Crystal record: Sn3Si4C5Ge2 (Cm)

The starting structure is that of SiC (F-43m), with 3/7 of the Si replaced by Sn and 2/7 of the C replaced by Ge in one ordered arrangement.

How was it computed?
We optimised the atoms and lattice with plane-wave PBEsol in GPAW, keeping the symmetry.

Computing times, on virtual CPUs of a shared server
Method | k-points | One run
PBEsol (GPAW) | 10×10×3 | 4.6 min on 8 CPUs
One run is the wall time to compute the 14-atom cell from scratch, at fixed geometry with those k-points, plus any analysis of its bands, orbitals and charges, which differs between methods.

A machine-learned potential finds that this structure, once disturbed, distorts and gains at least 19 meV per atom. The density of states is a broadened average over interpolated bands, and can be 20% or more from the value at the Fermi level itself. The formation energy's elemental references include diamond-cubic C.

Where are the atoms?
The crystal is monoclinic (Cm). Its primitive cell in fractional coordinates:
a, b, c = 6.812, 6.812, 10.059 Å; α, β, γ = 88.06°, 88.06°, 26.9°
C 0.9687 0.9687 0.9834
C 0.3124 0.3124 0.237
C 0.5531 0.5531 0.2292
C 0.9161 0.9161 0.4443
C 0.4398 0.4398 0.7136
Si 0.4291 0.4291 0.3468
Si 0.964 0.964 0.6122
Si 0.4908 0.4908 0.8846
Si 0.0637 0.0637 0.1237
Ge 0.1426 0.1426 0.557
Ge 0.673 0.673 0.9351
Sn 0.7012 0.7012 0.3506
Sn 0.2707 0.2707 0.7435
Sn 0.8248 0.8248 0.0889

What is known of its stability?
In PBEsol it is unstable against its elements.

What does the calculation predict?
Formation energy (eV/atom): PBEsol gives 0.378
Volume per atom (Å³): PBEsol gives 15.08
Density of states within 0.4 eV of E_F (states/eV per atom): PBEsol gives 0.18

It has no band gap in PBEsol. The machine-learned potential SevenNet-0 has no result, as it relaxes the crystal to another structure.